Relaxed structures: BaSrHgGe

The Ge and Hg atoms of BaSrHgGe were arranged in different patterns on the sites that they share. All patterns used one cell of 16 atoms with 8 of these sites, and the atoms and the lattice relaxed.

BaSrHgGe (F-43m), relaxed in PBEsol (Quantum ESPRESSO):
{"group": "F-43m", "cell": {"a": 7.888}, "sites": [["Ba", "4a", 0, 0, 0], ["Ge", "4c", 0.25, 0.25, 0.25], ["Hg", "4d", 0.25, 0.25, 0.75], ["Sr", "4b", 0, 0, 0.5]]}

BaSrHgGe (P42/mmc), relaxed in r2SCAN (VASP):
{"group": "P4_2/mmc", "cell": {"a": 5.7, "c": 7.938}, "sites": [["Ba", "2c", 0, 0.5, 0], ["Ge", "2f", 0.5, 0.5, 0.25], ["Hg", "2e", 0, 0, 0.25], ["Sr", "2d", 0, 0.5, 0.5]]}

BaSrHgGe (P42/mmc), relaxed in PBEsol (Quantum ESPRESSO):
{"group": "P4_2/mmc", "cell": {"a": 5.623, "c": 7.795}, "sites": [["Ba", "2c", 0, 0.5, 0], ["Ge", "2f", 0.5, 0.5, 0.25], ["Hg", "2e", 0, 0, 0.25], ["Sr", "2d", 0, 0.5, 0.5]]}

BaSrHgGe (P-43m), relaxed in PBEsol (Quantum ESPRESSO):
{"group": "P-43m", "cell": {"a": 7.884}, "sites": [["Ba", "4e", 0.2418, 0.2418, 0.2418], ["Ge", "1a", 0, 0, 0], ["Ge", "3d", 0, 0, 0.5], ["Hg", "1b", 0.5, 0.5, 0.5], ["Hg", "3c", 0, 0.5, 0.5], ["Sr", "4e", 0.2434, 0.2434, 0.7566]]}

BaSrHgGe (P4/nmm), relaxed in r2SCAN (VASP):
{"group": "P4/nmm", "origin": 2, "cell": {"a": 5.614, "c": 8.168}, "sites": [["Ba", "2c", 0.25, 0.25, 0.2643], ["Ge", "2b", 0.25, 0.75, 0.5], ["Hg", "2a", 0.25, 0.75, 0], ["Sr", "2c", 0.25, 0.25, 0.7306]]}

BaSrHgGe (P4/nmm), relaxed in PBEsol (Quantum ESPRESSO):
{"group": "P4/nmm", "origin": 2, "cell": {"a": 5.529, "c": 8.032}, "sites": [["Ba", "2c", 0.25, 0.25, 0.2654], ["Ge", "2b", 0.25, 0.75, 0.5], ["Hg", "2a", 0.25, 0.75, 0], ["Sr", "2c", 0.25, 0.25, 0.735]]}
